Relaxed structures: Cd2Zn3S3Se2

Films of Cd2Zn3S3Se2 with (11-20) faces were cut to different thicknesses. Each has the bulk's composition, and bare surfaces. Indices refer to the conventional cell of the ordered crystal (R3m). The in-plane lattice was held at the bulk's, and all atoms relaxed.

Cd2Zn3S3Se2 (R3m), relaxed in PBEsol (VASP):
{"group": "R3m", "cell": {"a": 3.993, "c": 49.251}, "sites": [["Cd", "3a", 0, 0, 0.2661], ["Cd", "3a", 0, 0, 0.7356], ["S", "3a", 0, 0, 0.0883], ["S", "3a", 0, 0, 0.4822], ["S", "3a", 0, 0, 0.9522], ["Se", "3a", 0, 0, 0.2129], ["Se", "3a", 0, 0, 0.6823], ["Zn", "3a", 0, 0, 0.1353], ["Zn", "3a", 0, 0, 0.5293], ["Zn", "3a", 0, 0, 0.999]]}

The (11-20) surface of Cd2Zn3S3Se2 (R3m), 4.0 Å film, relaxed in PBEsol (VASP):
20
Lattice="16.578 0 0 -0.9618 6.8492 0 0 0 14.9968" pbc="T T F"
S 11.748 2.755 6.24
S 1.746 3.667 6.226
Se 5.546 1.887 6.288
Se 14.944 5.483 6.334
S 8.989 0.226 6.586
Zn 9.729 2.294 7.113
Zn -0.332 3.63 7.097
Cd 3.139 1.886 7.202
Cd 12.619 4.836 7.22
Zn 6.852 0.163 7.291
Zn 6.371 3.587 7.706
Cd 13.099 1.411 7.777
Cd 2.658 5.311 7.795
Zn 0.149 0.206 7.9
Zn 9.248 5.719 7.883
S 8.508 3.65 8.411
Se 15.425 2.059 8.663
Se 5.065 5.311 8.709
S 2.227 0.242 8.771
S 11.267 6.179 8.757

The (11-20) surface of Cd2Zn3S3Se2 (R3m), 6.0 Å film, relaxed in PBEsol (VASP):
30
Lattice="16.578 0 0 -0.9618 6.8492 0 0 0 16.9935" pbc="T T F"
Se 5.688 2.063 6.336
S 11.824 2.602 6.279
S 1.834 3.884 6.277
Se 14.98 5.711 6.351
S 9.083 0.043 6.552
Cd 3.173 1.9 6.82
Cd 12.616 4.847 6.819
Zn -0.315 3.779 6.891
Zn 6.884 0.132 6.977
Zn 9.741 2.168 6.979
S 2.214 0.318 8.497
Cd 12.764 1.791 8.497
Se 15.411 2.176 8.497
Zn 6.283 3.07 8.497
S 8.609 3.508 8.497
Cd 2.465 4.949 8.497
Se 5.1 5.289 8.497
Zn 8.946 5.896 8.497
S 11.284 6.155 8.497
Zn 15.497 6.767 8.497
Zn 6.884 0.132 10.016
Zn 9.741 2.168 10.015
Zn -0.315 3.779 10.102
Cd 3.173 1.9 10.174
Cd 12.616 4.847 10.175
S 9.083 0.043 10.441
Se 14.98 5.711 10.642
Se 5.688 2.063 10.657
S 11.824 2.602 10.714
S 1.834 3.884 10.717

The (11-20) surface of Cd2Zn3S3Se2 (R3m), 8.0 Å film, relaxed in PBEsol (VASP):
40
Lattice="16.578 0 0 -0.9618 6.8492 0 0 0 18.9903" pbc="T T F"
S 11.783 2.682 6.199
S 1.84 3.818 6.187
Se 5.686 2.036 6.287
Se 14.995 5.651 6.341
S 9.087 0.115 6.638
Cd 3.204 1.911 6.933
Zn -0.272 3.752 6.932
Cd 12.642 4.843 6.956
Zn 6.9 0.188 7.122
Zn 9.77 2.231 7.075
Cd 12.838 1.753 8.267
Zn 6.302 3.158 8.342
Cd 2.519 4.99 8.286
Zn 15.574 6.797 8.387
Se 15.445 2.158 8.511
S 8.608 3.547 8.541
Zn 8.992 5.903 8.477
S 2.259 0.319 8.57
Se 5.125 5.328 8.592
S 11.313 6.168 8.586
S 9.089 0.123 10.449
Se 5.606 1.904 10.398
S 11.794 2.743 10.404
S 1.778 3.744 10.421
Zn 9.473 2.478 10.513
Se 14.964 5.583 10.479
Zn 16.054 3.372 10.603
Zn 5.821 6.583 10.649
Cd 3 1.565 10.705
Cd 12.357 5.178 10.723
Zn 6.419 3.612 11.868
Zn 9.29 5.656 11.916
Cd 13.123 1.419 12.034
Zn 0.209 0.327 12.058
Cd 2.723 5.336 12.057
S 8.606 3.54 12.352
Se 15.476 2.227 12.65
Se 5.206 5.461 12.704
S 2.321 0.394 12.804
S 11.302 6.107 12.792
